Computed properties of Cu2In2SnSb (R3m)

Cu2In2SnSb was modelled from Au2In2SnSb (R3m; itself made from AuIn2 by substitution) by replacing Au by Cu.

How was it computed?
We optimised the atoms and lattice with plane-wave r2SCAN in our DFT code, keeping the symmetry. For comparison we relaxed it with the hybrid HSE06 (our DFT code), PBEsol (our DFT code) and the machine-learned potential MACE-MPA-0.

Computing times, on virtual CPUs of a shared AMD EPYC server
Method | k-points | One run
r2SCAN (our DFT code) | 9×9×9 | 2.2 min on 1 CPU
PBEsol (our DFT code) | 9×9×9 | 79 s on 1 CPU
r2SCAN+rVV10 (our DFT code) | 9×9×9 | 84 s on 1 CPU
TM (VASP) | 9×9×9 | not given
MS-B86bl (VASP) | 9×9×9 | not given
HSE06 (our DFT code) | 7×7×7 | 2.3 min on 8 CPUs
MACE-MPA-0 | n/a | under 1 s on 1 CPU
One run is the wall time to compute the 6-atom cell from scratch, at fixed geometry with those k-points, plus any analysis of its bands, orbitals and charges, which differs between methods.

HSE06 tends to make a metal's bands too wide and its moments too large, so a GGA is often nearer to measurement. The density of states is a broadened average over interpolated bands, and can be 20% or more from the value at the Fermi level itself.

Where are the atoms?
The crystal is trigonal (R3m). Its primitive cell in POSCAR format:
Cu2In2SnSb
1.0
-4.4688 0 0
2.2344 -3.8701 0
2.2344 1.29 7.5427
In Sn Sb Cu
2 1 1 2
Direct
0.251 0.1255 0.3764
0.743 0.8715 0.6145
0.761 0.3805 0.1415
0.2426 0.6213 0.8639
0.0003 0.0001 0.0004
0.0022 0.5011 0.5033

What does the calculation predict?
Property | r2SCAN | HSE06 | PBEsol | MACE-MPA-0
Formation energy (eV/atom) | 0.011 | −0.001 | 0.000 | 0.022
Volume per atom (Å³) | 21.74 | 22.08 | 21.31 | 23.00
Bulk modulus (GPa) | 72 | 66 | 74 | 55
Density of states at E_F (states/eV per atom) | 0.31 | 0.32 | 0.33 | n/a
Shear modulus (GPa) | 20 | n/a | 20 | 13
Debye temperature from elasticity (K) | 193 | n/a | 194 | 161
Highest phonon at Γ (cm⁻¹) | n/a | 156 | 162 | 129

It has no band gap in r2SCAN. It has none in HSE06 either. With 12×12×12 k-points in place of 9×9×9, r2SCAN gives a density of states at E_F of 0.34 states/eV per atom.

What is known of its stability?
At 0 K, PBEsol finds no imaginary vibration at the zone centre.